Orthorhombic KB3C5 from first principles

KB3C5 was modelled from CsB3C5 (Amm2; itself made from CsC8 by substitution) by replacing Cs by K.

Method
The geometry is from PBEsol (VASP, 520 eV cutoff) under symmetry constraints. Values from the machine-learned potential SevenNet-l3i5 follow a separate relaxation.

Computing times, on virtual CPUs of a shared server
Method | k-points | One run
PBEsol (VASP) | 5×7×7 | 2 min on 1 CPU
SevenNet-l3i5 | n/a | under 1 s on 1 CPU
One run is the wall time to compute the 9-atom cell from scratch, at fixed geometry with those k-points, plus any analysis of its bands, orbitals and charges, which differs between methods.

The density of states is a broadened average over interpolated bands, and can be 20% or more from the value at the Fermi level itself. The formation energy's elemental references include diamond-cubic C.

Structure
The crystal is orthorhombic (Amm2). Its primitive cell in POSCAR format:
KB3C5
1.0
5.4209 0 0
0 -2.4553 -4.7651
0 2.4553 -4.7651
B C K
3 5 1
Direct
0 0.169 0.6812
0 0.6812 0.169
0 0.3134 0.3134
0 0.8178 0.8178
0 0.3357 0.8341
0 0.8341 0.3357
0 0.1593 0.1593
0 0.6653 0.6653
0.5 0.0242 0.0242

Properties
Method | Formation energy (eV/atom) | Volume per atom (Å³) | Bulk modulus (GPa) | Density of states at E_F (states/eV per atom)
PBEsol | 0.164 | 14.09 | n/a | 0.18
SevenNet-l3i5 | 0.073 | 14.13 | 86 | n/a

It has no band gap in PBEsol, and the states at the Fermi level are mainly C p and B p.

Stability
At 0 K, SevenNet-l3i5 finds no imaginary vibration in a supercell of 72 atoms. In PBEsol it is unstable against its elements.